Trigonal Mg3Zn4S5Se2 from first principles

The starting structure is that of ZnS (R3m), with 3/7 of the Zn replaced by Mg and 2/7 of the S replaced by Se in one ordered arrangement.

r2SCAN: meta-GGA DFT (our DFT code), gave the structure
HSE06: hybrid DFT (our DFT code), at the r2SCAN geometry

Computing times, on virtual CPUs of a shared AMD EPYC server
Method | k-points | One run
r2SCAN (our DFT code) | 7×7×7 | 2.2 min on 2 CPUs
MS-PBEl (VASP) | 7×7×7 | not given
r2SCAN+D4+SOC (our DFT code) | 7×7×7 | 2.2 min on 4 CPUs
HSE06 (our DFT code) | 4×4×4 | 69 s on 4 CPUs
r2SCAN0+SOC (our DFT code) | 4×4×4 | 3.9 min on 16 CPUs
One run is the wall time to compute the 14-atom cell from scratch, at fixed geometry with those k-points, plus any analysis of its bands, orbitals and charges, which differs between methods.

The formation energy's elemental references include the S8 molecule. For the thermal conductivity, force constants were fitted to randomly displaced supercells, with k-meshes of their own, for the phonons' Boltzmann equation with three-phonon, four-phonon and isotope scattering. The crystal is perfect, ordered and at its 0 K volume, and conduction and scattering by electrons are left out. With r2SCAN or PBEsol, half of about 90 measured crystals came within a fifth and nine in ten within a factor of 2, not counting the softest and most anharmonic, for which no value is given. A random alloy can conduct several times less than an ordered one, and tens of times less if its masses differ widely. A learned potential lacks long-range dipole forces, and is typically 10 to 25% from DFT.

The crystal is trigonal (R3m). Its primitive cell in POSCAR format:
Mg3Zn4S5Se2
1.0
-1.9684 3.4093 0
1.9684 3.4093 0
-1.9684 -1.1364 -22.7228
Mg S Zn Se
3 5 4 2
Direct
0.0035 0.993 0.9895
0.5241 0.9518 0.4278
0.2841 0.4318 0.1478
0.0395 0.9211 0.8816
0.7511 0.4979 0.7468
0.4627 0.0747 0.612
0.5601 0.8799 0.3198
0.9384 0.1232 0.1848
0.7169 0.5663 0.8494
0.4283 0.1433 0.715
0.8065 0.387 0.5805
0.9042 0.1916 0.2875
0.8424 0.3152 0.4728
0.3217 0.3566 0.0349

At 0 K, r2SCAN finds no imaginary vibration at the zone centre.

Property | r2SCAN | HSE06
Band gap (eV) | 2.46 | 3.00
Formation energy (eV/atom) | −1.191 | n/a
Volume per atom (Å³) | 21.78 | n/a
Mean lattice thermal conductivity at 300 K (W/(m K)) | 11.34 | n/a

In r2SCAN the gap is direct; the valence edge is mainly Se p; the conduction edge is mainly Zn s and S s. r2SCAN0 typically makes a semiconductor's gap 0.7 eV too wide. The hybrid r2SCAN0+SOC in our DFT code disagrees on the band gap, giving 3.89 eV.